Ti3NbSi2C2 (P3m1)

Ti3NbSi2C2 was built from Ti3NbAl2C2 (P3m1) by replacing Al by Si.

Structure relaxed by PBEsol in the program VASP. Relaxed separately: the machine-learned potential SevenNet-l3i5.

Computing times, on virtual CPUs of a shared server
Method | k-points | One run
PBEsol (VASP) | 13×13×3 | 4.1 min on 1 CPU
SevenNet-l3i5 | n/a | under 1 s on 1 CPU
One run is the wall time to compute the 8-atom cell from scratch, at fixed geometry with those k-points, plus any analysis of its bands, orbitals and charges, which differs between methods.

The density of states is a broadened average over interpolated bands, and can be 20% or more from the value at the Fermi level itself. The formation energy's elemental references include diamond-cubic C.

The crystal is trigonal (P3m1). Its primitive cell in extended XYZ format, in Å:
8
Lattice="1.5195 -2.6319 0 -3.039 0 0 0 0 -12.8436" pbc="T T T"
C -1.52 -0.877 -6.347
C -1.52 -0.877 -0.018
Si 0 0 -3.187
Si 0 -1.755 -9.698
Ti 0 -1.755 -5.201
Ti 0 -1.755 -1.179
Ti 0 0 -11.697
Nb 0 0 -7.626

At 0 K, SevenNet-l3i5 finds no imaginary vibration in a supercell of 32 atoms.

Formation energy (eV/atom): PBEsol gives −0.835, SevenNet-l3i5 gives −0.795
Volume per atom (Å³): PBEsol gives 12.84, SevenNet-l3i5 gives 13.27
Bulk modulus (GPa): SevenNet-l3i5 gives 157
Density of states at E_F (states/eV per atom): PBEsol gives 0.42

It has no band gap in PBEsol, and the states at the Fermi level are mainly Ti d and Nb d.